Computed properties of Mg4ZnSTeSe3 (P1)

This crystal was derived from Zn5SSe4 (I-4; itself made from ZnSe by substitution) by replacing 80% of the Zn by Mg in an ordered pattern, then replacing 25% of the Se by Te in an ordered pattern.

The geometry is from r2SCAN (VASP, 450 eV cutoff). Values from the hybrid HSE06 (VASP) follow a separate relaxation.

Computing times, on virtual CPUs of a shared Intel Xeon server
Method | k-points | One run
r2SCAN (VASP) | 5×5×4 | 3.8 min on 8 CPUs
r2SCAN+rVV10 (VASP) | 5×5×4 | 5.2 min on 16 CPUs
HSE06 (VASP) | 2×2×2 | 6.2 min on 1 CPU
SCAN0 (VASP) | 3×3×2 | 2.4 min on 6 CPUs
One run is the wall time to compute the 10-atom cell from scratch, at fixed geometry with those k-points, plus any analysis of its bands, orbitals and charges, which differs between methods. Semilocal runs correct the energies, forces and stresses of HSE06 (VASP) for a coarse k-mesh, and a single run's time leaves them out.

Spin-orbit coupling is left out of the properties listed below, though the crystal holds Te. The formation energy's elemental references include the S8 molecule. Optical values are for the mean permittivity over polarisations, from direct transitions, broadened by 0.1 eV or more, and lack excitons, local fields and phonons. They have a k-mesh of their own (8×8×6), which can leave them a few per cent off. For HSE06 they come from its own bands, often on a coarser mesh. The onset of absorption is not the band gap. In tests on known crystals, it was typically 23% too low in PBEsol and 8% too low in r2SCAN, but 9% too high with the hybrid HSE06. The HSE06 k-mesh is coarse, which can put its gap about 0.1 eV off.

Method | Band gap (eV) | Formation energy (eV/atom) | Volume per atom (Å³) | Onset of strong absorption (10 per μm), in eV
r2SCAN | 2.92 | −1.271 | 25.99 | 4.07
HSE06 | 3.25 | −1.231 | 26.09 | 4.56

In r2SCAN the gap is direct; the valence edge is mainly Se p and Te p. SCAN0 typically makes a semiconductor's gap 0.7 eV too wide. The hybrid SCAN0 in the program VASP disagrees on the band gap, giving 4.21 eV.

At 0 K, the machine-learned potential SevenNet-l3i5 finds no imaginary vibration in a supercell of 80 atoms. Its r2SCAN energy of mixing from Mg4ZnSSe4 and Mg4ZnSTe4 in the P1 structure is +16 meV/atom.

The crystal is triclinic (P1). Its primitive cell in JSON:
{"lattice_angstrom": [[1.2163, 2.7088, -6.613], [1.1884, 2.7025, 6.6053], [4.8585, -5.4175, 0.0102]], "species": ["S", "Mg", "Mg", "Mg", "Mg", "Zn", "Te", "Se", "Se", "Se"], "fractional": [[0.7464, 0.2324, 0.4956], [0.1751, 0.5573, 0.7857], [0.8241, 0.416, 0.2287], [0.4173, 0.2123, 0.5777], [0.9756, 0.9959, 0.0056], [0.6061, 0.8141, 0.4025], [0.3507, 0.0489, 0.8981], [0.9392, 0.8514, 0.3072], [0.5477, 0.654, 0.6839], [0.1678, 0.4677, 0.1151]]}